Trigonal CaGeIn4O8 from first principles

CaGeIn4O8 was modelled from MgGeIn4S8 (R3m) by replacing Mg by Ca, then replacing S by O.

Method
r2SCAN: meta-GGA DFT (our DFT code), gave the structure
HSE06: hybrid DFT (our DFT code), relaxed for itself
PBEsol: plane-wave DFT (our DFT code), relaxed for itself

Computing times, on virtual CPUs of a shared AMD EPYC server
Method | k-points | One run
r2SCAN (our DFT code) | 5×5×5 | 65 s on 1 CPU
PBEsol (our DFT code) | 5×5×5 | 40 s on 1 CPU
r2SCAN+D3(BJ) (VASP) | 5×5×5 | not given
TM (VASP) | 5×5×5 | not given
HSE06 (our DFT code) | 5×5×5 | 67 s on 4 CPUs
One run is the wall time to compute the 14-atom cell from scratch, at fixed geometry with those k-points, plus any analysis of its bands, orbitals and charges, which differs between methods.

Structure
The crystal is trigonal (R3m). Its primitive cell in POSCAR format:
CaGeIn4O8
1.0
3.3343 1.925 5.0379
-3.3343 1.925 5.0379
0 -3.8501 5.0379
Ca O Ge In
1 8 1 4
Direct
0.0342 0.0342 0.0342
0.3836 0.3836 0.3836
0.8723 0.8723 0.8723
0.8371 0.437 0.8371
0.8371 0.8371 0.437
0.437 0.8371 0.8371
0.3177 0.8764 0.3177
0.3177 0.3177 0.8764
0.8764 0.3177 0.3177
0.6339 0.6339 0.6339
0.2487 0.2487 0.2487
0.6333 0.1269 0.6333
0.6333 0.6333 0.1269
0.1269 0.6333 0.6333

Ca has 7 O at 2.31 to 2.67 Å; Ge has 3 O at 1.87 Å.

Stability
At 0 K, r2SCAN finds no imaginary vibration at the zone centre.

Properties
Property | Method and value
Band gap (eV) | r2SCAN gives 1.30, HSE06 gives 1.92, PBEsol gives 0.97
Formation energy (eV/atom) | r2SCAN gives −1.892, HSE06 gives −1.700, PBEsol gives −1.733
Volume per atom (Å³) | r2SCAN gives 13.86, HSE06 gives 13.85, PBEsol gives 13.79
Bulk modulus (GPa) | PBEsol gives 111
Harmonic-mean electron mass (m_e) | r2SCAN gives 1.323, HSE06 gives 1.160, PBEsol gives 1.556
Shear modulus (GPa) | PBEsol gives 37

In r2SCAN the gap is indirect.